Relaxed structures: CsRbH2

In CsRbH2, every Rb atom was replaced by Li, Na or K. Each began in the structure of CsRbH2, and the atoms and the lattice relaxed within its symmetry.

CsRbH2 (R3m), relaxed in PBEsol (VASP):
{"group": "R3m", "cell": {"a": 4.192, "c": 21.95}, "sites": [["Cs", "3a", 0, 0, 0.9999], ["H", "3a", 0, 0, 0.2444], ["H", "3a", 0, 0, 0.4193], ["Rb", "3a", 0, 0, 0.8304]]}

CsRbH2 (R3m), relaxed in PBEsol+D4 (our DFT code):
{"group": "R3m", "cell": {"a": 4.119, "c": 21.645}, "sites": [["Cs", "3a", 0, 0, 0.9999], ["H", "3a", 0, 0, 0.2444], ["H", "3a", 0, 0, 0.4193], ["Rb", "3a", 0, 0, 0.8304]]}

CsRbH2 (R3m), relaxed in SCAN (GPAW):
{"group": "R3m", "cell": {"a": 4.24, "c": 22.237}, "sites": [["Cs", "3a", 0, 0, 0.0002], ["H", "3a", 0, 0, 0.5801], ["H", "3a", 0, 0, 0.7562], ["Rb", "3a", 0, 0, 0.1695]]}

CsRbH2 (R3m), relaxed in mBEEF (VASP):
{"group": "R3m", "cell": {"a": 4.386, "c": 22.941}, "sites": [["Cs", "3a", 0, 0, 0.9999], ["H", "3a", 0, 0, 0.2434], ["H", "3a", 0, 0, 0.42], ["Rb", "3a", 0, 0, 0.8307]]}

CsRbH2 (R3m), relaxed in B3LYP (VASP):
{"group": "R3m", "cell": {"a": 4.354, "c": 22.712}, "sites": [["Cs", "3a", 0, 0, 0.0001], ["H", "3a", 0, 0, 0.2437], ["H", "3a", 0, 0, 0.4198], ["Rb", "3a", 0, 0, 0.8304]]}

CsRbH2 (R3m), relaxed in HSE06 (our DFT code):
{"group": "R3m", "cell": {"a": 4.284, "c": 22.392}, "sites": [["Cs", "3a", 0, 0, 0], ["H", "3a", 0, 0, 0.244], ["H", "3a", 0, 0, 0.4195], ["Rb", "3a", 0, 0, 0.8304]]}

CsRbH2 (R3m), relaxed in optB88-vdW (CP2K):
{"group": "R3m", "cell": {"a": 4.248, "c": 22.31}, "sites": [["Cs", "3a", 0, 0, 0.9999], ["H", "3a", 0, 0, 0.5799], ["H", "3a", 0, 0, 0.7565], ["Rb", "3a", 0, 0, 0.1696]]}

CsLiH2 (R3m), unstable to distortion according to a learned potential, relaxed in PBEsol (VASP):
{"group": "R3m", "cell": {"a": 3.587, "c": 19.408}, "sites": [["Cs", "3a", 0, 0, 0.9997], ["H", "3a", 0, 0, 0.5614], ["H", "3a", 0, 0, 0.7761], ["Li", "3a", 0, 0, 0.1689]]}

CsLiH2 (R3m), unstable to distortion according to a learned potential, relaxed in PBEsol+D4 (our DFT code):
{"group": "R3m", "cell": {"a": 3.563, "c": 19.301}, "sites": [["Cs", "3a", 0, 0, 0.0005], ["H", "3a", 0, 0, 0.2241], ["H", "3a", 0, 0, 0.4384], ["Li", "3a", 0, 0, 0.831]]}

CsLiH2 (R3m), unstable to distortion according to a learned potential, relaxed in SCAN (GPAW):
{"group": "R3m", "cell": {"a": 3.654, "c": 19.785}, "sites": [["Cs", "3a", 0, 0, 0.0002], ["H", "3a", 0, 0, 0.2244], ["H", "3a", 0, 0, 0.4381], ["Li", "3a", 0, 0, 0.8312]]}

CsLiH2 (R3m), unstable to distortion according to a learned potential, relaxed in mBEEF (VASP):
{"group": "R3m", "cell": {"a": 3.737, "c": 20.156}, "sites": [["Cs", "3a", 0, 0, 0.0005], ["H", "3a", 0, 0, 0.2244], ["H", "3a", 0, 0, 0.4382], ["Li", "3a", 0, 0, 0.831]]}

CsLiH2 (R3m), unstable to distortion according to a learned potential, relaxed in B3LYP (VASP):
{"group": "R3m", "cell": {"a": 3.738, "c": 19.963}, "sites": [["Cs", "3a", 0, 0, 0.0005], ["H", "3a", 0, 0, 0.2246], ["H", "3a", 0, 0, 0.4375], ["Li", "3a", 0, 0, 0.8313]]}

CsLiH2 (R3m), unstable to distortion according to a learned potential, relaxed in HSE06 (our DFT code):
{"group": "R3m", "cell": {"a": 3.662, "c": 19.7}, "sites": [["Cs", "3a", 0, 0, 0.9995], ["H", "3a", 0, 0, 0.562], ["H", "3a", 0, 0, 0.7758], ["Li", "3a", 0, 0, 0.1687]]}

CsLiH2 (R3m), unstable to distortion according to a learned potential, relaxed in optB88-vdW (CP2K):
{"group": "R3m", "cell": {"a": 3.716, "c": 19.757}, "sites": [["Cs", "3a", 0, 0, 0.0002], ["H", "3a", 0, 0, 0.2248], ["H", "3a", 0, 0, 0.4379], ["Li", "3a", 0, 0, 0.8311]]}

CsNaH2 (R3m), unstable to distortion according to a learned potential, relaxed in PBEsol (VASP):
{"group": "R3m", "cell": {"a": 3.79, "c": 20.387}, "sites": [["Cs", "3a", 0, 0, 0], ["H", "3a", 0, 0, 0.2321], ["H", "3a", 0, 0, 0.4313], ["Na", "3a", 0, 0, 0.8306]]}

CsNaH2 (R3m), unstable to distortion according to a learned potential, relaxed in PBEsol+D4 (our DFT code):
{"group": "R3m", "cell": {"a": 3.754, "c": 20.234}, "sites": [["Cs", "3a", 0, 0, 0.0001], ["H", "3a", 0, 0, 0.232], ["H", "3a", 0, 0, 0.4313], ["Na", "3a", 0, 0, 0.8306]]}

CsNaH2 (R3m), unstable to distortion according to a learned potential, relaxed in SCAN (GPAW):
{"group": "R3m", "cell": {"a": 3.826, "c": 20.593}, "sites": [["Cs", "3a", 0, 0, 0.9999], ["H", "3a", 0, 0, 0.231], ["H", "3a", 0, 0, 0.4322], ["Na", "3a", 0, 0, 0.8309]]}

CsNaH2 (R3m), unstable to distortion according to a learned potential, relaxed in mBEEF (VASP):
{"group": "R3m", "cell": {"a": 3.921, "c": 20.918}, "sites": [["Cs", "3a", 0, 0, 0.9997], ["H", "3a", 0, 0, 0.5677], ["H", "3a", 0, 0, 0.7698], ["Na", "3a", 0, 0, 0.1687]]}

CsNaH2 (R3m), unstable to distortion according to a learned potential, relaxed in B3LYP (VASP):
{"group": "R3m", "cell": {"a": 3.927, "c": 20.836}, "sites": [["Cs", "3a", 0, 0, 0.9998], ["H", "3a", 0, 0, 0.5684], ["H", "3a", 0, 0, 0.7685], ["Na", "3a", 0, 0, 0.1693]]}

CsNaH2 (R3m), unstable to distortion according to a learned potential, relaxed in HSE06 (our DFT code):
{"group": "R3m", "cell": {"a": 3.864, "c": 20.631}, "sites": [["Cs", "3a", 0, 0, 0.9999], ["H", "3a", 0, 0, 0.5685], ["H", "3a", 0, 0, 0.7684], ["Na", "3a", 0, 0, 0.1692]]}

CsNaH2 (R3m), unstable to distortion according to a learned potential, relaxed in optB88-vdW (CP2K):
{"group": "R3m", "cell": {"a": 3.88, "c": 20.62}, "sites": [["Cs", "3a", 0, 0, 0.0001], ["H", "3a", 0, 0, 0.2313], ["H", "3a", 0, 0, 0.4318], ["Na", "3a", 0, 0, 0.8308]]}

CsKH2 (R3m), relaxed in PBEsol+D4 (our DFT code):
{"group": "R3m", "cell": {"a": 4.019, "c": 21.184}, "sites": [["Cs", "3a", 0, 0, 0.9999], ["H", "3a", 0, 0, 0.2406], ["H", "3a", 0, 0, 0.423], ["K", "3a", 0, 0, 0.8305]]}

CsKH2 (R3m), relaxed in SCAN (GPAW):
{"group": "R3m", "cell": {"a": 4.116, "c": 21.638}, "sites": [["Cs", "3a", 0, 0, 0.9998], ["H", "3a", 0, 0, 0.2398], ["H", "3a", 0, 0, 0.4238], ["K", "3a", 0, 0, 0.8306]]}

CsKH2 (R3m), relaxed in mBEEF (VASP):
{"group": "R3m", "cell": {"a": 4.249, "c": 22.265}, "sites": [["Cs", "3a", 0, 0, 0], ["H", "3a", 0, 0, 0.2395], ["H", "3a", 0, 0, 0.4237], ["K", "3a", 0, 0, 0.8308]]}

CsKH2 (R3m), relaxed in B3LYP (VASP):
{"group": "R3m", "cell": {"a": 4.222, "c": 22.06}, "sites": [["Cs", "3a", 0, 0, 0.9999], ["H", "3a", 0, 0, 0.5766], ["H", "3a", 0, 0, 0.76], ["K", "3a", 0, 0, 0.1695]]}

CsKH2 (R3m), relaxed in HSE06 (our DFT code):
{"group": "R3m", "cell": {"a": 4.163, "c": 21.804}, "sites": [["Cs", "3a", 0, 0, 0], ["H", "3a", 0, 0, 0.2403], ["H", "3a", 0, 0, 0.4231], ["K", "3a", 0, 0, 0.8305]]}

CsKH2 (R3m), relaxed in optB88-vdW (CP2K):
{"group": "R3m", "cell": {"a": 4.136, "c": 21.683}, "sites": [["Cs", "3a", 0, 0, 0.0001], ["H", "3a", 0, 0, 0.2397], ["H", "3a", 0, 0, 0.4238], ["K", "3a", 0, 0, 0.8304]]}

CsKH2 (R3m), held on the lattice of CsRbH2, relaxed in r2SCAN (our DFT code):
{"group": "R3m", "cell": {"a": 4.26, "c": 22.343}, "sites": [["Cs", "3a", 0, 0, 0.0001], ["H", "3a", 0, 0, 0.577], ["H", "3a", 0, 0, 0.7597], ["K", "3a", 0, 0, 0.1692]]}

CsKH2 (R3m), held on the lattice of CsRbH2, relaxed in PBEsol (VASP):
{"group": "R3m", "cell": {"a": 4.192, "c": 21.95}, "sites": [["Cs", "3a", 0, 0, 0], ["H", "3a", 0, 0, 0.5776], ["H", "3a", 0, 0, 0.7589], ["K", "3a", 0, 0, 0.1695]]}

CsKH2 (R3m), held on the lattice of CsRbH2, relaxed in PBEsol+D4 (our DFT code):
{"group": "R3m", "cell": {"a": 4.119, "c": 21.645}, "sites": [["Cs", "3a", 0, 0, 0], ["H", "3a", 0, 0, 0.2409], ["H", "3a", 0, 0, 0.4226], ["K", "3a", 0, 0, 0.8306]]}

CsKH2 (R3m), held on the lattice of CsRbH2, relaxed in SCAN (GPAW):
{"group": "R3m", "cell": {"a": 4.24, "c": 22.237}, "sites": [["Cs", "3a", 0, 0, 0.0002], ["H", "3a", 0, 0, 0.5768], ["H", "3a", 0, 0, 0.7598], ["K", "3a", 0, 0, 0.1693]]}

CsKH2 (R3m), held on the lattice of CsRbH2, relaxed in mBEEF (VASP):
{"group": "R3m", "cell": {"a": 4.387, "c": 22.944}, "sites": [["Cs", "3a", 0, 0, 0.9999], ["H", "3a", 0, 0, 0.5768], ["H", "3a", 0, 0, 0.7602], ["K", "3a", 0, 0, 0.1691]]}

CsKH2 (R3m), held on the lattice of CsRbH2, relaxed in B3LYP (VASP):
{"group": "R3m", "cell": {"a": 4.354, "c": 22.712}, "sites": [["Cs", "3a", 0, 0, 0.9997], ["H", "3a", 0, 0, 0.5773], ["H", "3a", 0, 0, 0.7596], ["K", "3a", 0, 0, 0.1694]]}

CsKH2 (R3m), held on the lattice of CsRbH2, relaxed in HSE06 (our DFT code):
{"group": "R3m", "cell": {"a": 4.284, "c": 22.393}, "sites": [["Cs", "3a", 0, 0, 0.9999], ["H", "3a", 0, 0, 0.5775], ["H", "3a", 0, 0, 0.7593], ["K", "3a", 0, 0, 0.1694]]}

CsKH2 (R3m), held on the lattice of CsRbH2, relaxed in optB88-vdW (CP2K):
{"group": "R3m", "cell": {"a": 4.248, "c": 22.31}, "sites": [["Cs", "3a", 0, 0, 0.0001], ["H", "3a", 0, 0, 0.2402], ["H", "3a", 0, 0, 0.4232], ["K", "3a", 0, 0, 0.8305]]}
